Crystal record: Ga7As3Sb4 (R3)

The starting structure is that of GaSb (F-43m), with 3/7 of the Sb replaced by As in one ordered arrangement.

How was it computed?
Structure relaxed by r2SCAN in the program VASP. Also run on that structure: the hybrid HSE06 (VASP). Relaxed separately: PBEsol (VASP).

Computing times, on virtual CPUs of a shared AMD EPYC server
Method | k-points | One run
r2SCAN (VASP) | 4×4×4 | not given
r2SCAN (GPAW) | 4×4×4 | 3.5 min on 8 CPUs
PBEsol (VASP) | 4×4×4 | not given
mBJ (VASP) | 4×4×4 | not given
HSE06 (VASP) | 2×2×2 | not given
HSEsol (VASP) | 2×2×2 | not given
One run is the wall time to compute the 14-atom cell from scratch, at fixed geometry with those k-points, plus any analysis of its bands, orbitals and charges, which differs between methods.

Spin-orbit coupling is left out of the properties listed below, though the crystal holds Sb.

What does the calculation predict?
Property | Method and value
Band gap (eV) | r2SCAN gives 0.52, HSE06 gives 0.92, PBEsol gives 0.10
Formation energy (eV/atom) | r2SCAN gives −0.309, PBEsol gives −0.188
Volume per atom (Å³) | r2SCAN gives 26.11, PBEsol gives 25.90
Harmonic-mean electron mass (m_e) | r2SCAN gives 0.029

In r2SCAN the gap is direct; the valence edge is mainly Sb p and As p; the conduction edge is mainly Ga s, Sb s and As s.

What has been measured?
The measured band gap is 0.775 eV at 296 K (Hudait et al., 2018; on samples of about this composition whose sites are disordered), while HSE06 gives 0.92 eV.

What is known of its stability?
At 0 K, the machine-learned potential PET-MAD-S 1.6 finds no imaginary vibration at the zone centre.

Where are the atoms?
The crystal is trigonal (R3). Its primitive cell in extended XYZ format, in Å:
14
Lattice="5.5495 3.204 3.4269 -5.5495 3.204 3.4269 0 -6.4081 3.4269" pbc="T T T"
Ga 1.551 4.435 4.807
Ga 3.066 -3.561 4.807
Ga -0.779 -2.185 5.002
Ga -4.617 -0.874 4.807
Ga 2.282 0.418 5.002
Ga -1.503 1.767 5.002
Ga 0 0 1.41
As 1.547 -1.834 5.757
As -2.362 -0.423 5.757
As 0.814 2.257 5.757
Sb 0 0 9.062
Sb -0.789 -2.307 2.36
Sb 2.392 0.47 2.36
Sb -1.604 1.837 2.36